Crystal record: Ti6Ni2N (C2/m)

The starting structure is a calculated one from the Alexandria database (agm005774150).

The geometry is from r2SCAN (our DFT code, 500 eV cutoff) under symmetry constraints. Single-point runs followed with the hybrid HSE06 (our DFT code). Values from PBEsol (our DFT code) and the machine-learned potential PET-OMat-S follow a separate relaxation.

Computing times, on virtual CPUs of a shared AMD EPYC server
Method | k-points | One run
r2SCAN (our DFT code) | 12×12×4 | 2 min on 1 CPU
r2SCAN (VASP) | 12×12×4 | not given
PBEsol (our DFT code) | 12×12×4 | 90 s on 1 CPU
r2SCAN (our DFT code, second run) | 12×12×4 | 1.7 min on 1 CPU
OFR2 (VASP) | 12×12×4 | not given
v2-sregTM (VASP) | 12×12×4 | not given
HSE06 (our DFT code) | 11×11×4 | 1.9 min on 8 CPUs
PET-OMat-S | n/a | under 1 s on 1 CPU
PBEsol+DMFT (w2dynamics) | 12×12×4 | not given
One run is the wall time to compute the 9-atom cell from scratch, at fixed geometry with those k-points, plus any analysis of its bands, orbitals and charges, which differs between methods. DMFT's k-points and times are for primitive cells, which can have fewer atoms, and one run covers its bands and all the iterations of its loop.

The properties listed below are for a state with no moment on Ni. HSE06 tends to make a metal's bands too wide and its moments too large, so a GGA is often nearer to measurement. The density of states is a broadened average over interpolated bands, and can be 20% or more from the value at the Fermi level itself. A review of the runs doubts the density of states from HSE06 (our DFT code), as the k-mesh, or the interpolation on it, may be too coarse.

Property | r2SCAN | HSE06 | PBEsol | PET-OMat-S
Formation energy (eV/atom) | −0.674 | n/a | −0.677 | −0.629
Volume per atom (Å³) | 14.01 | n/a | 13.69 | 14.13
Bulk modulus (GPa) | n/a | n/a | 158 | 141
Density of states at E_F (states/eV per atom) | 0.79 | 0.52 | 0.86 | n/a
Shear modulus (GPa) | n/a | n/a | 60 | 51
Debye temperature from elasticity (K) | n/a | n/a | 456 | 422
Highest phonon at Γ (cm⁻¹) | n/a | n/a | 622 | 581

It has no band gap in r2SCAN, and the states at the Fermi level are mainly Ti d. It has none in HSE06 either. Dynamical mean-field theory (PBEsol+DMFT in w2dynamics; U = 8.9 eV and J = 0.93 eV on Ni d; U = 4.6 eV and J = 0.57 eV on Ti d; a static U of 6 eV on N p) describes the paramagnet at 600 K. Such results depend on U and J, and some true Mott insulators stay metals. The paramagnet is a Fermi liquid. It has a mass enhancement of 1.2 and no large unscreened d moment.

At 0 K, PBEsol finds no imaginary vibration at the zone centre.

Monoclinic, C2/m (No. 12), with a = 10.175 Å, b = 3.006 Å, c = 8.246 Å, β = 91.0°
N 2a (0, 0, 0)
Ti 4i (0.0633, 0, 0.243), 4i (0.3692, 0, 0.056), 4i (0.3698, 0, 0.446)
Ni 4i (0.2404, 0, 0.744)